Relaxed structures: CoFe

One point defect at a time was put into CoFe: Fe vacancy; Co vacancy. The perfect cell has 36 atoms. Its lattice was held, and the atoms relaxed.

A neutral Fe vacancy in CoFe (P-6m2), 36-atom cell, spin-polarized, relaxed in r2SCAN:
{"group": "P-6m2", "cell": {"a": 7.415, "c": 8.638}, "sites": [["Co", "6n", 0.2178, 0.1089, 0.2454], ["Co", "6n", 0.221, 0.4421, 0.2495], ["Co", "6n", 0.5546, 0.1092, 0.2493], ["Fe", "1b", 0, 0, 0.5], ["Fe", "1c", "1/3", "2/3", 0], ["Fe", "1d", "1/3", "2/3", 0.5], ["Fe", "1e", "2/3", "1/3", 0], ["Fe", "1f", "2/3", "1/3", 0.5], ["Fe", "6l", 0.3272, 0.0017, 0], ["Fe", "6m", 0.3343, 0.0014, 0.5]]}

A neutral Fe vacancy in CoFe (P-6m2), 36-atom cell, spin-polarized, relaxed in PBEsol (doubtful):
{"group": "P-6m2", "cell": {"a": 7.274, "c": 7.737}, "sites": [["Co", "6n", 0.2183, 0.1092, 0.2438], ["Co", "6n", 0.2211, 0.4422, 0.2491], ["Co", "6n", 0.5553, 0.1106, 0.2498], ["Fe", "1b", 0, 0, 0.5], ["Fe", "1c", "1/3", "2/3", 0], ["Fe", "1d", "1/3", "2/3", 0.5], ["Fe", "1e", "2/3", "1/3", 0], ["Fe", "1f", "2/3", "1/3", 0.5], ["Fe", "6l", 0.002, 0.3361, 0], ["Fe", "6m", 0.3322, 0.0012, 0.5]]}

A neutral Co vacancy in CoFe (P-6m2), 36-atom cell, spin-polarized, relaxed in r2SCAN:
{"group": "P-6m2", "cell": {"a": 7.415, "c": 8.638}, "sites": [["Co", "1b", 0, 0, 0.5], ["Co", "1c", "1/3", "2/3", 0], ["Co", "1d", "1/3", "2/3", 0.5], ["Co", "1e", "2/3", "1/3", 0], ["Co", "1f", "2/3", "1/3", 0.5], ["Co", "6l", 0.0023, 0.324, 0], ["Co", "6m", 0.0015, 0.3341, 0.5], ["Fe", "6n", 0.1096, 0.5548, 0.2451], ["Fe", "6n", 0.1118, 0.2235, 0.244], ["Fe", "6n", 0.4454, 0.2227, 0.2519]]}

A neutral Co vacancy in CoFe (P-6m2), 36-atom cell, spin-polarized, relaxed in PBEsol (doubtful):
{"group": "P-6m2", "cell": {"a": 7.274, "c": 7.737}, "sites": [["Co", "1b", 0, 0, 0.5], ["Co", "1c", "1/3", "2/3", 0], ["Co", "1d", "1/3", "2/3", 0.5], ["Co", "1e", "2/3", "1/3", 0], ["Co", "1f", "2/3", "1/3", 0.5], ["Co", "6l", 0.3324, 0.0012, 0], ["Co", "6m", 0.0001, 0.3329, 0.5], ["Fe", "6n", 0.1087, 0.2174, 0.2448], ["Fe", "6n", 0.1108, 0.5554, 0.2499], ["Fe", "6n", 0.4434, 0.2217, 0.2497]]}
